Relaxed structures: InBPSb

Films of InBPSb with (11-20) faces were cut to different thicknesses. Each has the bulk's composition, and bare surfaces. Indices refer to the conventional cell of the ordered crystal (P3m1). The in-plane lattice was held at the bulk's, and all atoms relaxed.

The (11-20) surface of InBPSb (P3m1), 3.9 Å film, relaxed in PBEsol (VASP):
8
Lattice="6.5979 0 0 0 6.7158 0 0 0 14.9381" pbc="T T F"
P 1.975 1.228 6.216
Sb 5.96 3.292 6.465
B 0.31 1.352 7.055
In 3.302 3.083 7.25
In 3.302 6.441 7.688
B 0.31 4.71 7.883
Sb 5.96 6.649 8.473
P 1.975 4.586 8.722

The (11-20) surface of InBPSb (P3m1), 5.8 Å film, relaxed in PBEsol (VASP):
12
Lattice="6.5979 0 0 0 6.7158 0 0 0 16.8763" pbc="T T F"
P 1.999 1.015 6.292
Sb 6.122 3.448 6.391
In 3.328 3.114 6.684
B 0.309 1.395 6.963
In 3.056 0.068 8.438
B 0.102 4.436 8.438
P 2.049 4.46 8.438
Sb 5.92 6.67 8.438
B 0.309 1.395 9.914
In 3.328 3.114 10.192
Sb 6.122 3.448 10.486
P 1.999 1.015 10.584

The (11-20) surface of InBPSb (P3m1), 7.8 Å film, relaxed in PBEsol (VASP):
16
Lattice="6.5979 0 0 0 6.7158 0 0 0 18.8144" pbc="T T F"
P 2.004 1.049 6.21
Sb 6.104 3.427 6.478
In 3.331 3.089 6.786
B 0.341 1.385 6.972
In 3.133 0.026 8.252
B 0.129 4.485 8.472
P 2.086 4.464 8.484
Sb 5.968 6.7 8.457
B 0.129 1.127 10.343
P 2.086 1.106 10.33
Sb 5.968 3.342 10.357
In 3.133 3.383 10.563
B 0.341 4.743 11.843
In 3.331 6.447 12.029
Sb 6.104 0.069 12.337
P 2.004 4.407 12.604
